Relaxed structures: Mn2CoGa

In Mn2CoGa, one Ga atom in 8 was replaced by Mg, Cr or Bi. All runs used one cell of 32 atoms, in which the atoms and the lattice relaxed.

Mg substituting for Ga in Mn2CoGa (F-43m), 1 in 8, spin-polarized, relaxed in r2SCAN (doubtful: the run may have ended in a false, metastable or unconverged electronic or spin state):
{"group": "F-43m", "cell": {"a": 11.809}, "sites": [["Co", "16e", 0.1253, 0.1253, 0.3747], ["Co", "16e", 0.1274, 0.1274, 0.8726], ["Ga", "4b", 0, 0, 0.5], ["Ga", "24g", 0.0009, 0.25, 0.75], ["Mg", "4a", 0, 0, 0], ["Mn", "4c", 0.25, 0.25, 0.25], ["Mn", "4d", 0.25, 0.25, 0.75], ["Mn", "16e", 0.125, 0.125, 0.625], ["Mn", "16e", 0.1271, 0.1271, 0.1271], ["Mn", "24f", 0, 0, 0.2493]]}

Mg substituting for Ga in Mn2CoGa (F-43m), 1 in 8, spin-polarized, relaxed in PBEsol (doubtful):
{"group": "F-43m", "cell": {"a": 11.36}, "sites": [["Co", "16e", 0.1248, 0.1248, 0.3752], ["Co", "16e", 0.1268, 0.1268, 0.8732], ["Ga", "4b", 0, 0, 0.5], ["Ga", "24g", 0.0004, 0.25, 0.75], ["Mg", "4a", 0, 0, 0], ["Mn", "4c", 0.25, 0.25, 0.25], ["Mn", "4d", 0.25, 0.25, 0.75], ["Mn", "16e", 0.1247, 0.1247, 0.6247], ["Mn", "16e", 0.1264, 0.1264, 0.1264], ["Mn", "24f", 0, 0, 0.2498]]}

Cr substituting for Ga in Mn2CoGa (F-43m), 1 in 8, spin-polarized, relaxed in r2SCAN (doubtful):
{"group": "F-43m", "cell": {"a": 11.796}, "sites": [["Co", "16e", 0.1243, 0.1243, 0.3757], ["Co", "16e", 0.1262, 0.1262, 0.8738], ["Cr", "4a", 0, 0, 0], ["Ga", "4b", 0, 0, 0.5], ["Ga", "24g", 0.0021, 0.25, 0.25], ["Mn", "4c", 0.25, 0.25, 0.25], ["Mn", "4d", 0.25, 0.25, 0.75], ["Mn", "16e", 0.1224, 0.1224, 0.1224], ["Mn", "16e", 0.1259, 0.1259, 0.6259], ["Mn", "24f", 0, 0, 0.2518]]}

Cr substituting for Ga in Mn2CoGa (F-43m), 1 in 8, spin-polarized, relaxed in PBEsol (doubtful):
{"group": "F-43m", "cell": {"a": 11.311}, "sites": [["Co", "16e", 0.1241, 0.1241, 0.8759], ["Co", "16e", 0.1251, 0.1251, 0.3749], ["Cr", "4a", 0, 0, 0], ["Ga", "4b", 0, 0, 0.5], ["Ga", "24g", 0.0021, 0.25, 0.25], ["Mn", "4c", 0.25, 0.25, 0.25], ["Mn", "4d", 0.25, 0.25, 0.75], ["Mn", "16e", 0.1191, 0.1191, 0.1191], ["Mn", "16e", 0.1254, 0.1254, 0.6254], ["Mn", "24f", 0, 0, 0.2503]]}

Bi substituting for Ga in Mn2CoGa (F-43m), 1 in 8, spin-polarized, relaxed in r2SCAN (doubtful: the run may have ended in a false, metastable or unconverged electronic or spin state):
{"group": "F-43m", "cell": {"a": 11.92}, "sites": [["Bi", "4a", 0, 0, 0], ["Co", "16e", 0.126, 0.126, 0.374], ["Co", "16e", 0.129, 0.129, 0.871], ["Ga", "4b", 0, 0, 0.5], ["Ga", "24g", 0.0022, 0.25, 0.75], ["Mn", "4c", 0.25, 0.25, 0.25], ["Mn", "4d", 0.25, 0.25, 0.75], ["Mn", "16e", 0.1254, 0.1254, 0.6254], ["Mn", "16e", 0.1315, 0.1315, 0.1315], ["Mn", "24f", 0, 0, 0.252]]}

Bi substituting for Ga in Mn2CoGa (F-43m), 1 in 8, spin-polarized, relaxed in PBEsol (doubtful):
{"group": "F-43m", "cell": {"a": 11.432}, "sites": [["Bi", "4a", 0, 0, 0], ["Co", "16e", 0.125, 0.125, 0.375], ["Co", "16e", 0.129, 0.129, 0.871], ["Ga", "4b", 0, 0, 0.5], ["Ga", "24g", 0.0002, 0.25, 0.75], ["Mn", "4c", 0.25, 0.25, 0.25], ["Mn", "4d", 0.25, 0.25, 0.75], ["Mn", "16e", 0.1248, 0.1248, 0.6248], ["Mn", "16e", 0.1297, 0.1297, 0.1297], ["Mn", "24f", 0, 0, 0.2549]]}
